Relaxed structures: CdGeP2

Biaxial strain was applied to CdGeP2 in the (110) plane. Positive strain is tensile. The atoms and the rest of the lattice relaxed, so that the only stress is the imposed one.

CdGeP2 (I-42d), -1% biaxial strain in the (110) plane, relaxed in HSE06 (our DFT code):
{"group": "Fdd2", "cell": {"a": 8.067, "b": 8.206, "c": 10.732}, "sites": [["Cd", "8a", 0, 0, 0.2511], ["Ge", "8a", 0, 0, 0.7505], ["P", "16b", 0.0167, 0.2328, 0.8742]]}

CdGeP2 (I-42d), -1% biaxial strain in the (110) plane, relaxed in PBEsol (our DFT code):
{"group": "Fdd2", "cell": {"a": 7.999, "b": 8.138, "c": 10.734}, "sites": [["Cd", "8a", 0, 0, 0.2488], ["Ge", "8a", 0, 0, 0.7496], ["P", "16b", 0.0146, 0.2651, 0.1258]]}

CdGeP2 (I-42d), -1% biaxial strain in the (110) plane, relaxed in r2SCAN (our DFT code):
{"group": "Fdd2", "cell": {"a": 8.065, "b": 8.204, "c": 10.723}, "sites": [["Cd", "8a", 0, 0, 0.2489], ["Ge", "8a", 0, 0, 0.7496], ["P", "16b", 0.0164, 0.267, 0.1258]]}

CdGeP2 (I-42d), -1% biaxial strain in the (110) plane, relaxed in HISS (our DFT code):
{"group": "Fdd2", "cell": {"a": 8.017, "b": 8.154, "c": 10.673}, "sites": [["Cd", "8a", 0, 0, 0.2489], ["Ge", "8a", 0, 0, 0.7496], ["P", "16b", 0.0171, 0.2676, 0.1258]]}

CdGeP2 (I-42d), -2% biaxial strain in the (110) plane, relaxed in HSE06 (our DFT code):
{"group": "Fdd2", "cell": {"a": 7.986, "b": 8.268, "c": 10.623}, "sites": [["Cd", "8a", 0, 0, 0.2523], ["Ge", "8a", 0, 0, 0.751], ["P", "16b", 0.0164, 0.2326, 0.8734]]}

CdGeP2 (I-42d), -2% biaxial strain in the (110) plane, relaxed in PBEsol (our DFT code):
{"group": "Fdd2", "cell": {"a": 7.918, "b": 8.202, "c": 10.626}, "sites": [["Cd", "8a", 0, 0, 0.2525], ["Ge", "8a", 0, 0, 0.751], ["P", "16b", 0.0144, 0.2347, 0.8733]]}

CdGeP2 (I-42d), -2% biaxial strain in the (110) plane, relaxed in r2SCAN (our DFT code):
{"group": "Fdd2", "cell": {"a": 7.983, "b": 8.267, "c": 10.615}, "sites": [["Cd", "8a", 0, 0, 0.2476], ["Ge", "8a", 0, 0, 0.7491], ["P", "16b", 0.0162, 0.2672, 0.1267]]}

CdGeP2 (I-42d), -2% biaxial strain in the (110) plane, relaxed in HISS (our DFT code):
{"group": "Fdd2", "cell": {"a": 7.936, "b": 8.214, "c": 10.565}, "sites": [["Cd", "8a", 0, 0, 0.2477], ["Ge", "8a", 0, 0, 0.7491], ["P", "16b", 0.0168, 0.2678, 0.1266]]}

CdGeP2 (I-42d), -3% biaxial strain in the (110) plane, relaxed in HSE06 (our DFT code):
{"group": "Fdd2", "cell": {"a": 7.904, "b": 8.336, "c": 10.515}, "sites": [["Cd", "8a", 0, 0, 0.2537], ["Ge", "8a", 0, 0, 0.7516], ["P", "16b", 0.0161, 0.2324, 0.8724]]}

CdGeP2 (I-42d), -3% biaxial strain in the (110) plane, relaxed in PBEsol (our DFT code):
{"group": "Fdd2", "cell": {"a": 7.837, "b": 8.273, "c": 10.517}, "sites": [["Cd", "8a", 0, 0, 0.2539], ["Ge", "8a", 0, 0, 0.7516], ["P", "16b", 0.0141, 0.2344, 0.8722]]}

CdGeP2 (I-42d), -3% biaxial strain in the (110) plane, relaxed in r2SCAN (our DFT code):
{"group": "Fdd2", "cell": {"a": 7.902, "b": 8.336, "c": 10.506}, "sites": [["Cd", "8a", 0, 0, 0.2539], ["Ge", "8a", 0, 0, 0.7514], ["P", "16b", 0.0158, 0.2325, 0.8723]]}

CdGeP2 (I-42d), -3% biaxial strain in the (110) plane, relaxed in HISS (our DFT code):
{"group": "Fdd2", "cell": {"a": 7.855, "b": 8.28, "c": 10.458}, "sites": [["Cd", "8a", 0, 0, 0.2536], ["Ge", "8a", 0, 0, 0.7515], ["P", "16b", 0.0165, 0.232, 0.8724]]}

CdGeP2 (I-42d), -3% biaxial strain in the (110) plane, relaxed in LDA (SIESTA):
{"group": "Fdd2", "cell": {"a": 7.775, "b": 8.209, "c": 10.508}, "sites": [["Cd", "8a", 0, 0, 0.2459], ["Ge", "8a", 0, 0, 0.7485], ["P", "16b", 0.012, 0.2635, 0.1278]]}

CdGeP2 (I-42d), -3% biaxial strain in the (110) plane, other dimensions held, relaxed in HSE06 (our DFT code):
{"group": "Fdd2", "cell": {"a": 7.904, "b": 8.149, "c": 10.515}, "sites": [["Cd", "8a", 0, 0, 0.2524], ["Ge", "8a", 0, 0, 0.7508], ["P", "16b", 0.0159, 0.233, 0.8734]]}

CdGeP2 (I-42d), -3% biaxial strain in the (110) plane, other dimensions held, relaxed in PBEsol (our DFT code):
{"group": "Fdd2", "cell": {"a": 7.837, "b": 8.079, "c": 10.517}, "sites": [["Cd", "8a", 0, 0, 0.2525], ["Ge", "8a", 0, 0, 0.7508], ["P", "16b", 0.014, 0.235, 0.8734]]}

CdGeP2 (I-42d), -3% biaxial strain in the (110) plane, other dimensions held, relaxed in r2SCAN (our DFT code):
{"group": "Fdd2", "cell": {"a": 7.902, "b": 8.146, "c": 10.506}, "sites": [["Cd", "8a", 0, 0, 0.2525], ["Ge", "8a", 0, 0, 0.7507], ["P", "16b", 0.0157, 0.2332, 0.8734]]}

CdGeP2 (I-42d), -3% biaxial strain in the (110) plane, other dimensions held, relaxed in HISS (our DFT code):
{"group": "Fdd2", "cell": {"a": 7.855, "b": 8.098, "c": 10.458}, "sites": [["Cd", "8a", 0, 0, 0.2524], ["Ge", "8a", 0, 0, 0.7508], ["P", "16b", 0.0163, 0.2327, 0.8734]]}
